Computed properties of V6MnCo (Amm2)

This crystal was built from V6MnCo (P4/mmm) by rearranging the Mn and Co atoms into a pattern of space group Amm2.

How was it computed?
r2SCAN: meta-GGA DFT (our DFT code), gave the structure
HSE06: hybrid DFT (our DFT code), at the r2SCAN geometry
PBEsol: plane-wave DFT (our DFT code), relaxed for itself

Computing times, on virtual CPUs of a shared AMD EPYC server
Method | k-points | One run
r2SCAN (our DFT code) | 5×5×5 | 3.2 min on 2 CPUs
r2SCAN (GPAW) | 5×5×5 | not given
PBEsol (our DFT code) | 5×5×5 | 3 min on 1 CPU
r2SCAN+rVV10 (our DFT code) | 5×5×5 | 1.8 min on 2 CPUs
HSE06 (our DFT code) | 5×5×5 | 2.7 min on 16 CPUs
HISS (our DFT code) | 5×5×5 | 3.5 min on 16 CPUs
One run is the wall time to compute the 24-atom cell from scratch, at fixed geometry with those k-points, plus any analysis of its bands, orbitals and charges, which differs between methods.

The properties listed below are for a state with no moment on Co or Mn. The formation energy's elemental references include antiferromagnetic fcc Mn. HSE06 tends to make a metal's bands too wide and its moments too large, so a GGA is often nearer to measurement. The density of states is a broadened average over interpolated bands, and can be 20% or more from the value at the Fermi level itself. The k-mesh alone can make changes of about 3% in the density of states, so its trend here is hardly resolved.

What does the calculation predict?
Formation energy (eV/atom): r2SCAN gives −0.082, PBEsol gives −0.165
Volume per atom (Å³): r2SCAN gives 12.24, PBEsol gives 12.01
Density of states within 0.4 eV of E_F (states/eV per atom): r2SCAN gives 0.87, HSE06 gives 0.65, PBEsol gives 0.90

It has no band gap in r2SCAN, and the states at the Fermi level are mainly V d. It has none in HSE06 or HISS either.

What is known of its stability?
At 0 K, the machine-learned potential MACE-MPA-0 finds no imaginary vibration at the zone centre. In r2SCAN another ordering, of space group Cmmm, lies 4 meV/atom lower.

Where are the atoms?
Orthorhombic, Amm2 (No. 38), with a = 5.803 Å, b = 5.805 Å, c = 17.435 Å
V 2a (0, 0, 0.9994), 2a (0, 0, 0.3330), 2a (0, 0, 0.6676), 2b (1/2, 0, 0.5007), 2b (1/2, 0, 0.8330), 2b (1/2, 0, 0.1662), 8f (0.249, 0.250, 0.0826), 8f (0.252, 0.248, 0.4170), 8f (0.252, 0.248, 0.2504)
Mn 2b (1/2, 0, 0.0001), 2b (1/2, 0, 0.3329), 2a (0, 0, 0.5004)
Co 2b (1/2, 0, 0.6668), 2a (0, 0, 0.8333), 2a (0, 0, 0.1666)